Computed properties of Pb2SnGe (P-4m2)

Pb2SnGe was derived from SiSn (F-43m; itself made from Si by substitution) by replacing 50% of the Sn by Ge in an ordered pattern, then replacing Si by Pb.

How was it computed?
VASP relaxed the cell in r2SCAN, with PBE PAW potentials (Ge_d, Sn_d, Pb_d), a 500 eV cutoff, Gaussian smearing of 0.1 eV. A copy was also relaxed with PBEsol (VASP), the machine-learned potential MACE-MPA-0 and LAK (VASP).

Computing times, on virtual CPUs of a shared AMD EPYC server
Method | k-points | One run
r2SCAN (VASP) | 9×9×6 | 2.3 min on 2 CPUs
PBEsol (VASP) | 9×9×6 | 1.9 min on 1 CPU
LAK (VASP) | 9×9×6 | 3.1 min on 6 CPUs
MACE-MPA-0 | n/a | under 1 s on 1 CPU
One run is the wall time to compute the 4-atom cell from scratch, at fixed geometry with those k-points, plus any analysis of its bands, orbitals and charges, which differs between methods.

The Fermi velocity is from interpolated bands, which at times puts it 10 to 20% too low. The density of states is a broadened average over interpolated bands, and can be 20% or more from the value at the Fermi level itself.

Where are the atoms?
Tetragonal, P-4m2 (No. 115), with a = 4.632 Å, c = 6.570 Å
Pb 2g (1/2, 0, 0.266)
Ge 1d (0, 0, 1/2)
Sn 1b (1/2, 1/2, 0)

What is known of its stability?
At 0 K, PBEsol finds no imaginary vibration at the zone centre. In r2SCAN it is unstable against its elements.

What does the calculation predict?
Property | Method and value
Formation energy (eV/atom) | r2SCAN gives 0.190, PBEsol gives 0.250, MACE-MPA-0 gives 0.231, LAK gives 0.152
Volume per atom (Å³) | r2SCAN gives 35.25, PBEsol gives 34.77, MACE-MPA-0 gives 35.55, LAK gives 38.36
Bulk modulus (GPa) | r2SCAN gives 38, PBEsol gives 38, MACE-MPA-0 gives 29
Density of states at E_F (states/eV per atom) | r2SCAN gives 0.17, PBEsol gives 0.20, LAK gives 0.21
Shear modulus (GPa) | r2SCAN gives 18, PBEsol gives 16, MACE-MPA-0 gives 8
Debye temperature from elasticity (K) | r2SCAN gives 160, PBEsol gives 152, MACE-MPA-0 gives 107
Highest phonon at Γ (cm⁻¹) | PBEsol gives 173, MACE-MPA-0 gives 146
Mean Fermi velocity (10⁵ m/s) | r2SCAN gives 6.6, PBEsol gives 6.9, LAK gives 6.4

It has no band gap in r2SCAN, and the states at the Fermi level are mainly Pb p and Sn p.